Relaxed structures: PtNiO4

Sheets with different numbers of (100) layers were taken from layered PtNiO4, stacked as in the bulk. Indices refer to the conventional cell of the ordered crystal (C2/m). On the hexagonal axes of the simpler crystal in which Ni and Pt aren't told apart, (100) is of the type {0001}. Each sheet stands free in vacuum, and its atoms and in-plane lattice relaxed.

A sheet of PtNiO4 (C2/m), 1 layer, relaxed in PBE+D3(BJ) (VASP):
6
Lattice="5.162 0 0 0 2.9901 0 0 0 14.9241" pbc="T T F"
O 3.366 0 6.529
O 0.952 1.495 6.491
Pt 0 0 7.462
Ni 2.581 1.495 7.462
O 1.796 0 8.395
O 4.21 1.495 8.433

A sheet of PtNiO4 (C2/m), 2 layers, relaxed in PBE+D3(BJ) (VASP):
12
Lattice="5.1641 0 0 0 2.9925 0 0 0 19.2676" pbc="T T F"
O 3.353 0 6.5
O 0.933 1.496 6.464
Pt 5.148 0 7.436
Ni 2.565 1.496 7.432
O 1.783 0 8.36
O 4.193 1.496 8.4
O 0.016 0 10.868
O 2.426 1.496 10.908
Ni 1.644 0 11.836
Pt 4.226 1.496 11.832
O 3.276 0 12.803
O 0.856 1.496 12.768
